Computed properties of LiCdPSe4 (I-4)

The starting structure is a calculated one from the Open Quantum Materials Database.

Our DFT code relaxed the cell in HSE06, with our DFT code's soft PAW datasets, plane waves to 420 eV, Gaussian smearing of 0.02 eV. That geometry also served for the hybrid HISS+SOC (our DFT code). A copy was also relaxed with r2SCAN (our DFT code).

Computing times, on virtual CPUs of a shared AMD EPYC server
Method | k-points | One run
HSE06 (our DFT code) | 5×5×5 | 66 s on 4 CPUs
HSE06 (VASP) | 5×5×5 | not given
r2SCAN (our DFT code) | 5×5×5 | 57 s on 1 CPU
r2SCAN+D3(BJ) (our DFT code) | 5×5×5 | 30 s on 1 CPU
MGGAC (VASP) | 5×5×5 | not given
HISS+SOC (our DFT code) | 3×3×3 | 3.6 min on 2 CPUs
One run is the wall time to compute the 7-atom cell from scratch, at fixed geometry with those k-points, plus any analysis of its bands, orbitals and charges, which differs between methods.

The formation energy's elemental references include orthorhombic P. HISS is a doubly range-separated hybrid on PBE, with exact exchange only at middle range.

data_LiCdPSe4
_symmetry_space_group_name_H-M 'I-4'
_symmetry_Int_Tables_number 82
_cell_length_a 6.274
_cell_length_b 6.274
_cell_length_c 9.761
_cell_angle_alpha 90
_cell_angle_beta 90
_cell_angle_gamma 90
loop_
_atom_site_label
_atom_site_fract_x
_atom_site_fract_y
_atom_site_fract_z
Li1 0 0 0
P1 0.5 0 0.25
Se1 0.2906 0.2227 0.362
Cd1 0 0 0.5

Li has 4 Se at 2.56 Å; Cd has 4 Se at 2.66 Å; P has 4 Se at 2.21 Å.

At 0 K, PBEsol in our DFT code finds no imaginary vibration at the zone centre.

Property | Method and value
Band gap (eV) | HSE06 gives 2.89, r2SCAN gives 2.18, HISS+SOC gives 3.28
Formation energy (eV/atom) | HSE06 gives −0.592, r2SCAN gives −0.597
Volume per atom (Å³) | HSE06 gives 27.45, r2SCAN gives 27.21
Harmonic-mean electron mass (m_e) | r2SCAN gives 1.160
Harmonic-mean hole mass (m_e) | r2SCAN gives 0.82

In HSE06 the gap is indirect. Local-orbital LDA in the program SIESTA disagrees on the harmonic-mean electron mass, giving 0.310 m_e.